Computed properties of VW4Sn (Amm2)

VW4Sn was derived from V5Sn (Cmmm) by replacing 80% of the V by W in an ordered pattern.

Structure relaxed by r2SCAN in the program VASP. Relaxed separately: the machine-learned potential PET-MAD-S 1.6.

Computing times, on virtual CPUs of a shared Intel Xeon server
Method | k-points | One run
r2SCAN (VASP) | 9×9×12 | not given
r2SCAN (GPAW) | 9×9×12 | 8.8 min on 8 CPUs
PET-MAD-S 1.6 | n/a | under 1 s on 1 CPU
One run is the wall time to compute the 6-atom cell from scratch, at fixed geometry with those k-points, plus any analysis of its bands, orbitals and charges, which differs between methods.

The density of states is a broadened average over interpolated bands, and can be 20% or more from the value at the Fermi level itself.

The crystal is orthorhombic (Amm2). Its primitive cell in POSCAR format:
VW4Sn
1.0
2.2181 -6.6596 0
2.2181 6.6596 0
0 0 3.2751
W V Sn
4 1 1
Direct
0.0035 0.9965 0
0.6722 0.3278 0
0.3248 0.6752 0
0.8346 0.1654 0.5
0.1647 0.8353 0.5
0.5002 0.4998 0.5

Property | r2SCAN | PET-MAD-S 1.6
Formation energy (eV/atom) | 0.279 | 0.272
Volume per atom (Å³) | 16.13 | 16.09
Bulk modulus (GPa) | n/a | 229
Density of states within 0.4 eV of E_F (states/eV per atom) | 0.65 | n/a

It has no band gap in r2SCAN, and the states at the Fermi level are mainly W d.

At 0 K, PET-MAD-S 1.6 finds no imaginary vibration in a supercell of 24 atoms. In r2SCAN it is unstable against its elements.